Computed properties of Y2SbTe (P4/mmm)

This crystal was derived from In2SbTe (P4/mmm) by replacing In by Y.

Structure relaxed by r2SCAN in our DFT code. Relaxed separately: the hybrid HSE06 (our DFT code).

Computing times, on virtual CPUs of a shared Intel Xeon server
Method | k-points | One run
r2SCAN (our DFT code) | 9×9×7 | 45 s on 1 CPU
TM (VASP) | 9×9×7 | not given
HSE06 (our DFT code) | 7×7×6 | 97 s on 4 CPUs
One run is the wall time to compute the 4-atom cell from scratch, at fixed geometry with those k-points, plus any analysis of its bands, orbitals and charges, which differs between methods.

The plasma energy is the unscreened one, from the bands' slopes on the Fermi surface, which was sampled on a fine grid of its own, and not on the k-mesh. It is not the plasmon's energy, which is shifted by transitions between bands. Among metals that have been measured, Drude fits to optical data mostly come within 10% of such values for simple and noble metals. They are up to about 40% lower for transition metals and their compounds, and lower still for strongly correlated ones. The mean over directions is a root mean square. The resistivity is only the part that phonons cause in a perfect, ordered crystal, by the Boltzmann equation with harmonic phonons and no thermal expansion. In tests, half of 74 compounds measured 1.1 to 2 times r2SCAN's value, or 1.2 to 2.1 times PBEsol's, in part from their defects. A quarter measured more, carbides often several times as much, and a few about a third less than was computed. The mean over directions is the inverse of the mean conductivity, and is near a polycrystal's value. HSE06 tends to make a metal's bands too wide and its moments too large, so a GGA is often nearer to measurement.

The crystal is tetragonal (P4/mmm). Its primitive cell in POSCAR format:
Y2SbTe
1.0
4.373 0 0
0 4.373 0
0 0 6.1805
Y Sb Te
2 1 1
Direct
0 0 0
0.5 0.5 0.5
0 0 0.5
0.5 0.5 0

At 0 K, r2SCAN finds no imaginary vibration in a supercell of 72 atoms.

Formation energy (eV/atom): r2SCAN gives −1.524, HSE06 gives −1.515
Volume per atom (Å³): r2SCAN gives 29.55, HSE06 gives 29.19
Resistivity from phonons at 300 K (mean over directions), in μΩ cm: r2SCAN gives 23.8
Drude plasma energy (mean over directions), in eV: r2SCAN gives 4.40

It has no band gap in r2SCAN, and the states at the Fermi level are mainly Y d. It has none in HSE06 either.